Relaxed structures: GaAlAsSb

In GaAlAsSb, a fraction x of the Al atoms was replaced by In. Every composition used one cell of 16 atoms with 4 of these sites, and the atoms and the lattice relaxed.

Ga4Al3InAs4Sb4 (Cm), relaxed in PBEsol (GPAW):
{"group": "Cm", "cell": {"a": 14.664, "b": 8.432, "c": 8.557, "beta": 125.33}, "sites": [["Al", "2a", 0.0516, 0.5, 0.6864], ["Al", "2a", 0.4412, 0.5, 0.2947], ["Al", "2a", 0.4513, 0, 0.3195], ["As", "2a", 0.0646, 0.5, 0.1856], ["As", "2a", 0.0655, 0, 0.1859], ["As", "2a", 0.4344, 0.5, 0.8221], ["As", "2a", 0.4369, 0, 0.8178], ["Ga", "4b", 0.1862, 0.2512, 0.323], ["Ga", "4b", 0.3163, 0.2503, 0.6844], ["In", "2a", 0.0445, 0, 0.6673], ["Sb", "4b", 0.1862, 0.2556, 0.8038], ["Sb", "4b", 0.3163, 0.2469, 0.1992]]}

Ga2AlInAs2Sb2 (C2/m), relaxed in PBEsol (GPAW):
{"group": "C2/m", "cell": {"a": 14.784, "b": 8.472, "c": 8.629, "beta": 125.41}, "sites": [["Al", "4i", 0.1899, 0, 0.2921], ["As", "4i", 0.1838, 0, 0.8209], ["As", "4i", 0.1859, 0.5, 0.8158], ["Ga", "8j", 0.0652, 0.2484, 0.6807], ["In", "4i", 0.2085, 0.5, 0.3368], ["Sb", "8j", 0.0629, 0.2483, 0.196]]}

Ga4AlIn3As4Sb4 (Cm), relaxed in PBEsol (GPAW):
{"group": "Cm", "cell": {"a": 14.944, "b": 8.517, "c": 8.705, "beta": 125.58}, "sites": [["Al", "2a", 0.4424, 0.5, 0.2957], ["As", "2a", 0.0644, 0, 0.1853], ["As", "2a", 0.0668, 0.5, 0.1805], ["As", "2a", 0.434, 0.5, 0.8218], ["As", "2a", 0.4347, 0, 0.8203], ["Ga", "4b", 0.1849, 0.2509, 0.3226], ["Ga", "4b", 0.3169, 0.2505, 0.6838], ["In", "2a", 0.0411, 0, 0.665], ["In", "2a", 0.0568, 0.5, 0.695], ["In", "2a", 0.4494, 0, 0.3144], ["Sb", "4b", 0.1919, 0.2435, 0.808], ["Sb", "4b", 0.3116, 0.2559, 0.1966]]}

GaInAsSb (P2/m), relaxed in r2SCAN (VASP):
{"group": "P2/m", "cell": {"a": 7.571, "b": 4.314, "c": 7.583, "beta": 108.86}, "sites": [["As", "2m", 0.1797, 0, 0.0485], ["Ga", "2n", 0.3184, 0.5, 0.9523], ["In", "2m", 0.3104, 0, 0.4168], ["Sb", "2n", 0.1921, 0.5, 0.5787]]}

GaInAsSb (P2/m), relaxed in PBEsol (GPAW):
{"group": "P2/m", "cell": {"a": 7.526, "b": 4.283, "c": 7.551, "beta": 108.8}, "sites": [["As", "2m", 0.1799, 0, 0.0474], ["Ga", "2n", 0.3192, 0.5, 0.952], ["In", "2m", 0.3107, 0, 0.4145], ["Sb", "2n", 0.1927, 0.5, 0.578]]}
